Computed properties of Ag2ZnGa2 (P-3m1)

Ag2ZnGa2 was derived from Pt2ZnGa2 (P-3m1) by replacing Pt by Ag.

Method
Our DFT code relaxed the cell in r2SCAN, with our DFT code's soft PAW datasets, plane waves to 500 eV, Gaussian smearing of 0.1 eV. A copy was also relaxed with the hybrid HSE06 (our DFT code).

Computing times, on virtual CPUs of a shared AMD EPYC server
Method | k-points | One run
r2SCAN (our DFT code) | 10×10×7 | 45 s on 1 CPU
r2SCAN+D3(BJ)-ATM+SOC (our DFT code) | 10×10×7 | 68 s on 1 CPU
HSE06 (our DFT code) | 8×8×6 | 50 s on 4 CPUs
HSE12s (our DFT code) | 8×8×6 | 49 s on 4 CPUs
One run is the wall time to compute the 5-atom cell from scratch, at fixed geometry with those k-points, plus any analysis of its bands, orbitals and charges, which differs between methods.

The plasma energy is the unscreened one, from the bands' slopes on the Fermi surface, which was sampled on a fine grid of its own, and not on the k-mesh. It is not the plasmon's energy, which is shifted by transitions between bands. Among metals that have been measured, Drude fits to optical data mostly come within 10% of such values for simple and noble metals. They are up to about 40% lower for transition metals and their compounds, and lower still for strongly correlated ones. The mean over directions is a root mean square. The product ρλ of resistivity and mean free path follows from the Fermi surface alone, which was sampled on a fine grid of its own, and not on the k-mesh. It assumes one mean free path λ for all electrons, and gives neither ρ nor λ by itself. The smaller it is, the less resistivity a thin film's or wire's surfaces add. As a guide to real films it is rough: among metals that have been measured, fits to resistivity against thickness match it for some, and are larger for most, at times tenfold. The mean over directions is a harmonic one. HSE06 tends to make a metal's bands too wide and its moments too large, so a GGA is often nearer to measurement.

Structure
data_Ag2ZnGa2
_symmetry_space_group_name_H-M 'P-3m1'
_symmetry_Int_Tables_number 164
_cell_length_a 4.444
_cell_length_b 4.444
_cell_length_c 5.238
_cell_angle_alpha 90
_cell_angle_beta 90
_cell_angle_gamma 120
loop_
_atom_site_label
_atom_site_fract_x
_atom_site_fract_y
_atom_site_fract_z
Zn1 0 0 0
Ga1 0.6667 0.3333 0.3672
Ag1 0.3333 0.6667 0.142

Properties
Property | Method and value
Formation energy (eV/atom) | r2SCAN gives 0.051, HSE06 gives 0.016
Volume per atom (Å³) | r2SCAN gives 17.91, HSE06 gives 18.36
Drude plasma energy (mean over directions), in eV | r2SCAN gives 6.47
Resistivity times mean free path, ρλ (mean over directions), in 10⁻¹⁶ Ω m² | r2SCAN gives 13.7

It has no band gap in r2SCAN. It has none in HSE06 or HSE12s either. MS0 in the program VASP has no result, as its relaxation didn't settle in 14 steps.

Stability
At 0 K, r2SCAN finds no imaginary vibration at the zone centre, though the machine-learned potential MACE-MPA-0 finds a vibration that is very soft or unstable. In r2SCAN it is unstable against its elements.